Orthorhombic SrNiGa2 from first principles

SrNiGa2 was built from SrNiGe2 (Cmcm) by replacing Ge by Ga.

Structure relaxed by r2SCAN in the program VASP. Relaxed separately: PBEsol (VASP) and the machine-learned potential SevenNet-l3i5.

Computing times, on virtual CPUs of a shared AMD EPYC server
Method | k-points | One run
r2SCAN (VASP) | 9×9×9 | not given
r2SCAN (GPAW) | 9×9×9 | 16 min on 8 CPUs
PBEsol (VASP) | 9×9×9 | not given
SevenNet-l3i5 | n/a | under 1 s on 1 CPU
One run is the wall time to compute the 8-atom cell from scratch, at fixed geometry with those k-points, plus any analysis of its bands, orbitals and charges, which differs between methods.

The properties listed below are for a state with no moment on Ni. The density of states is a broadened average over interpolated bands, and can be 20% or more from the value at the Fermi level itself.

Orthorhombic, Cmcm (No. 63), with a = 4.391 Å, b = 17.026 Å, c = 4.356 Å
Ni 4c (0, 0.6853, 1/4)
Ga 4c (0, 0.5443, 1/4), 4c (0, 0.2491, 1/4)
Sr 4c (0, 0.1073, 3/4)

At 0 K, SevenNet-l3i5 finds no imaginary vibration in a supercell of 32 atoms.

Property | r2SCAN | PBEsol | SevenNet-l3i5
Formation energy (eV/atom) | −0.462 | −0.445 | −0.443
Volume per atom (Å³) | 20.35 | 19.88 | 21.12
Bulk modulus (GPa) | n/a | n/a | 55
Density of states at E_F (states/eV per atom) | 0.55 | 0.60 | n/a

It has no band gap in r2SCAN, and the states at the Fermi level are mainly Ni d and Ga p.